Relaxed structures: EuPbS2

Biaxial strain was applied to EuPbS2 in the (0001) plane. Positive strain is tensile. Indices refer to the conventional cell of the ordered crystal (R-3m). On the cubic axes of the simpler crystal in which Eu and Pb aren't told apart, (0001) is of the type {111}. The atoms and the rest of the lattice relaxed, so that the only stress is the imposed one.

EuPbS2 (R-3m), -1.5% biaxial strain in the (0001) plane, spin-polarized, relaxed in PBE (VASP):
{"group": "R-3m", "cell": {"a": 4.15, "c": 20.962}, "sites": [["Eu", "3b", 0, 0, 0.5], ["Pb", "3a", 0, 0, 0], ["S", "6c", 0, 0, 0.2459]]}

EuPbS2 (R-3m), -3% biaxial strain in the (0001) plane, spin-polarized, relaxed in PBE (VASP):
{"group": "R-3m", "cell": {"a": 4.087, "c": 21.257}, "sites": [["Eu", "3b", 0, 0, 0.5], ["Pb", "3a", 0, 0, 0], ["S", "6c", 0, 0, 0.246]]}

EuPbS2 (R-3m), -4.5% biaxial strain in the (0001) plane, spin-polarized, relaxed in PBE (VASP):
{"group": "R-3m", "cell": {"a": 4.024, "c": 21.544}, "sites": [["Eu", "3b", 0, 0, 0.5], ["Pb", "3a", 0, 0, 0], ["S", "6c", 0, 0, 0.2461]]}

EuPbS2 (R-3m), -4.5% biaxial strain in the (0001) plane, other dimensions held, spin-polarized, relaxed in PBE (VASP):
{"group": "R-3m", "cell": {"a": 4.024, "c": 20.664}, "sites": [["Eu", "3b", 0, 0, 0.5], ["Pb", "3a", 0, 0, 0], ["S", "6c", 0, 0, 0.2459]]}
